Na3Ag3O2I2 (P-4m2)

The starting structure is that of Ag3SI (R32), with S replaced by O and half of the Ag replaced by Na in one ordered arrangement.

How was it computed?
We optimised the atoms and lattice with plane-wave PBEsol in VASP, keeping the symmetry. We then ran the hybrid PBE0 (VASP) on the result. For comparison we relaxed it with the machine-learned potential MACE-MPA-0.

Computing times, on virtual CPUs of a shared server
Method | k-points | One run
PBEsol (VASP) | 6×6×3 | 2.5 min on 1 CPU
PBE0 (VASP) | 3×3×2 | 4.2 min on 6 CPUs
MACE-MPA-0 | n/a | under 1 s on 1 CPU
One run is the wall time to compute the 10-atom cell from scratch, at fixed geometry with those k-points, plus any analysis of its bands, orbitals and charges, which differs between methods.

The PBE0 k-mesh misses a band edge, which was reached by a step of 0.25 eV along the PBEsol bands. Spin-orbit coupling is left out of the properties listed below, though the crystal holds I. The formation energy's elemental references include the I2 molecule.

Where are the atoms?
The crystal is tetragonal (P-4m2). Its primitive cell in JSON:
{"lattice_angstrom": [[-4.6355, 0.0, 0.0], [0.0, -4.6355, 0.0], [0.0, 0.0, 8.9908]], "species": ["O", "O", "Na", "Na", "Na", "Ag", "Ag", "Ag", "I", "I"], "fractional": [[0.0, 0.0, 0.7439], [0.0, 0.0, 0.2561], [0.0, 0.0, 0.0], [0.0, 0.5, 0.7393], [0.5, 0.0, 0.2607], [0.0, 0.5, 0.274], [0.5, 0.0, 0.726], [0.0, 0.0, 0.5], [0.5, 0.5, 0.0], [0.5, 0.5, 0.5]]}

What does the calculation predict?
Method | Band gap (eV) | Formation energy (eV/atom) | Volume per atom (Å³) | Bulk modulus (GPa)
PBEsol | 0.44 | −0.772 | 19.32 | 46
PBE0 | 2.43 | n/a | n/a | n/a
MACE-MPA-0 | n/a | −0.826 | 20.53 | 42

In PBEsol the gap is indirect; the valence edge is mainly Ag d and O p.

What is known of its stability?
At 0 K, PBEsol finds no imaginary vibration at the zone centre.